Crystal record: In2Ga4Al6As3P9 (P1)

This crystal was modelled from InGa2Al3As6 (Cm; itself made from GaAs by substitution) by replacing 75% of the As by P in an ordered pattern.

We optimised the atoms and lattice with plane-wave PBEsol in VASP. We then ran the hybrid HSEsol (VASP) on the result.

Computing times, on virtual CPUs of a shared server
Method | k-points | One run
PBEsol (VASP) | 3×3×2 | 5.3 min on 2 CPUs
r2SCAN (VASP) | 3×3×2 | 5.5 min on 6 CPUs
HSEsol (VASP) | 2×2×1 | 6.2 min on 4 CPUs
One run is the wall time to compute the 24-atom cell from scratch, at fixed geometry with those k-points, plus any analysis of its bands, orbitals and charges, which differs between methods.

The formation energy's elemental references include orthorhombic P.

Triclinic, P1 (No. 1), with a = 7.885 Å, b = 7.886 Å, c = 10.444 Å, α = 67.8°, β = 79.2°, γ = 60.0°
Al (0.498, 0.496, 0.0017), (0.000, 0.997, 0.0071), (0.496, 0.005, 0.0031), (0.006, 0.494, 0.0029), (0.830, 0.509, 0.6642), (0.341, 0.993, 0.6725)
Ga (0.671, 0.000, 0.3270), (0.163, 0.506, 0.3288), (0.668, 0.500, 0.3352), (0.165, 0.002, 0.3286)
P (0.994, 0.611, 0.7598), (0.493, 0.115, 0.7601), (0.508, 0.626, 0.7552), (0.833, 0.130, 0.4034), (0.332, 0.633, 0.4024), (0.834, 0.628, 0.4160), (0.167, 0.125, 0.0848), (0.666, 0.125, 0.0818), (0.166, 0.625, 0.0821)
As (0.006, 0.131, 0.7548), (0.335, 0.124, 0.4179), (0.667, 0.625, 0.0842)
In (0.831, 0.997, 0.6640), (0.332, 0.503, 0.6625)

At 0 K, the machine-learned potential PET-OMAD-S finds no imaginary vibration at the zone centre. Its PBEsol energy of mixing from InGa2Al3As6 and InGa2Al3P6 in the P1 structure is +4 meV/atom.

Method | Band gap (eV) | Formation energy (eV/atom) | Volume per atom (Å³)
PBEsol | 1.24 | −0.409 | 21.71
HSEsol | 1.99 | n/a | n/a

In PBEsol the gap is nearly direct in this ordered cell; the valence edge is mainly P p and As p.